Relaxed structures: Li3CoN2

One point defect at a time was put into Li3CoN2: Li vacancy (next to 1 Co, 5 Li and 4 N); N vacancy. The perfect cell has 24 atoms. Its lattice was held, and the atoms relaxed.

Li3CoN2 (C2/c), spin-polarized, relaxed in PBE (VASP):
{"group": "C2/c", "cell": {"a": 6.693, "b": 9.475, "c": 4.676, "beta": 134.31}, "sites": [["Co", "4e", 0, 0.0002, 0.25], ["Li", "4e", 0, 0.2555, 0.75], ["Li", "4e", 0, 0.2561, 0.25], ["Li", "4e", 0, 0.4998, 0.75], ["N", "8f", 0.2217, 0.1146, 0.2217]]}

A neutral Li vacancy (next to 1 Co, 5 Li and 4 N) in Li3CoN2 (C2/c), 24-atom cell, spin-polarized, relaxed in PBE (VASP):
23
Lattice="-3.1867 -2.3379 -4.2452 -5.308 2.3379 0.0487 2.1212 4.6757 -4.2939" pbc="T T T"
N -2.441 2.363 -7.986
Li -4.129 3.507 -7.381
Li -2.136 1.143 -6.378
Li -1.896 3.507 -6.279
N -3.726 -0.025 -5.7
N -3.584 4.65 -5.674
Li -5.409 1.169 -5.343
Li -5.363 3.777 -5.284
N -7.066 -0.002 -4.662
N -1.824 2.286 -4.696
Co -3.264 1.169 -4.283
Co -3.219 5.845 -4.261
Co -3.194 -1.165 -4.247
Co -3.193 3.503 -4.25
N -4.67 2.363 -3.79
Li -0.932 3.53 -3.375
Li -1.066 1.169 -3.197
N -2.717 0.052 -2.888
Li -6.434 1.146 -2.935
N -2.688 4.678 -2.828
Li -4.242 1.195 -2.114
Li -4.278 3.507 -2.114
Li -2.147 0.899 -1.097
